Relaxed structures: Sn6GeSi3

One point defect at a time was put into Sn6GeSi3: Si vacancy (next to 1 Ge and 3 Si); Si-on-Sn antisite (site 4 of 6). The perfect cell has 30 atoms. Its lattice was held, and the atoms relaxed.

Sn6GeSi3 (P1), relaxed in PBEsol:
30
Lattice="6.477 3.7395 -0.0004 -0.0003 7.4794 -0.0002 -0.0008 -2.4936 17.8112" pbc="T T T"
Si 2.159 1.246 1.902
Si 0 4.986 1.902
Si 4.318 4.986 1.902
Si 0 0 2.505
Si 2.159 3.74 2.505
Si 4.318 7.479 2.505
Sn 0 0 5.118
Sn 2.159 3.74 5.118
Sn 4.317 7.479 5.117
Si 0 2.493 5.952
Si 4.318 2.493 5.951
Si 2.158 6.233 5.951
Sn -0.001 2.493 8.536
Sn 4.318 2.493 8.536
Sn 2.158 6.233 8.536
Sn 2.158 1.247 9.677
Sn -0.001 4.987 9.677
Sn 4.317 4.986 9.677
Sn 2.159 1.245 12.47
Sn -0.001 4.985 12.47
Sn 4.317 4.985 12.469
Sn -0.001 -0.001 13.612
Sn 2.158 3.739 13.612
Sn 4.317 7.479 13.611
Sn -0.001 0 16.428
Sn 2.158 3.739 16.428
Sn 4.317 7.479 16.428
Ge -0.001 2.493 17.308
Ge 4.317 2.493 17.308
Ge 2.158 6.232 17.308

Sn6GeSi3 (P1), relaxed in r2SCAN:
30
Lattice="6.5101 3.7586 -0.0015 0.0005 7.5164 -0.0008 -0.0033 -2.5073 17.864" pbc="T T T"
Si 2.17 1.253 1.886
Si 0 5.011 1.886
Si 4.34 5.011 1.885
Si 0 0 2.53
Si 2.17 3.758 2.529
Si 4.34 7.517 2.528
Sn -0.001 -0.001 5.15
Sn 2.169 3.758 5.149
Sn 4.34 7.516 5.148
Si -0.001 2.505 5.987
Si 4.339 2.505 5.986
Si 2.17 6.263 5.986
Sn -0.001 2.505 8.579
Sn 4.339 2.505 8.579
Sn 2.169 6.263 8.579
Sn 2.169 1.252 9.703
Sn -0.001 5.01 9.703
Sn 4.339 5.011 9.703
Sn 2.168 1.251 12.509
Sn -0.002 5.009 12.509
Sn 4.338 5.01 12.509
Sn -0.002 -0.001 13.634
Sn 2.168 3.757 13.633
Sn 4.338 7.515 13.633
Sn -0.003 -0.002 16.461
Sn 2.167 3.757 16.46
Sn 4.337 7.515 16.459
Ge -0.003 2.504 17.343
Ge 4.337 2.504 17.342
Ge 2.167 6.262 17.342

A neutral Si-on-Sn antisite (site 4 of 6) in Sn6GeSi3 (P1), 30-atom cell, relaxed in PBEsol:
30
Lattice="6.477 3.7395 -0.0004 -0.0003 7.4794 -0.0002 -0.0008 -2.4936 17.8112" pbc="T T T"
Si 2.166 1.25 1.87
Si 0 4.977 1.882
Si 4.31 4.99 1.87
Si 0 0.007 2.501
Si 2.164 3.737 2.516
Si 4.312 7.477 2.516
Sn 0 0.011 5.132
Sn 2.167 3.735 5.142
Sn 4.309 7.474 5.142
Si 0 2.51 5.993
Si 4.334 2.485 5.992
Si 2.142 6.225 5.992
Sn 0 2.538 8.592
Sn 4.36 2.471 8.591
Sn 2.116 6.211 8.591
Sn 2.16 1.248 9.683
Sn 4.316 4.987 9.683
Sn -0.001 4.986 9.884
Sn 2.16 1.245 12.481
Si -0.001 4.985 12.511
Sn 4.316 4.984 12.481
Sn -0.001 -0.139 13.524
Sn 2.037 3.807 13.525
Sn 4.439 7.547 13.525
Sn -0.001 -0.018 16.365
Sn 2.141 3.747 16.366
Sn 4.334 7.487 16.366
Ge -0.001 2.482 17.274
Ge 4.308 2.498 17.265
Ge 2.167 6.238 17.265

A neutral Si-on-Sn antisite (site 4 of 6) in Sn6GeSi3 (P1), 30-atom cell, relaxed in r2SCAN:
30
Lattice="6.5101 3.7586 -0.0015 0.0005 7.5164 -0.0008 -0.0033 -2.5073 17.864" pbc="T T T"
Si 2.177 1.257 1.862
Si 0 5.002 1.872
Si 4.333 5.015 1.861
Si 0 0.006 2.521
Si 2.175 3.755 2.533
Si 4.335 7.514 2.533
Sn -0.001 0.008 5.16
Sn 2.177 3.753 5.168
Sn 4.332 7.511 5.167
Si -0.001 2.521 6.022
Si 4.355 2.497 6.021
Si 2.154 6.255 6.021
Sn -0.001 2.547 8.63
Sn 4.377 2.484 8.629
Sn 2.13 6.242 8.629
Sn 2.17 1.253 9.707
Sn 4.338 5.011 9.706
Sn -0.001 5.01 9.905
Sn 2.168 1.251 12.517
Si -0.002 5.009 12.547
Sn 4.337 5.009 12.516
Sn -0.002 -0.14 13.553
Sn 2.047 3.826 13.553
Sn 4.459 7.584 13.552
Sn -0.003 -0.019 16.407
Sn 2.15 3.765 16.407
Sn 4.354 7.524 16.406
Ge -0.003 2.494 17.315
Ge 4.328 2.509 17.307
Ge 2.176 6.267 17.307
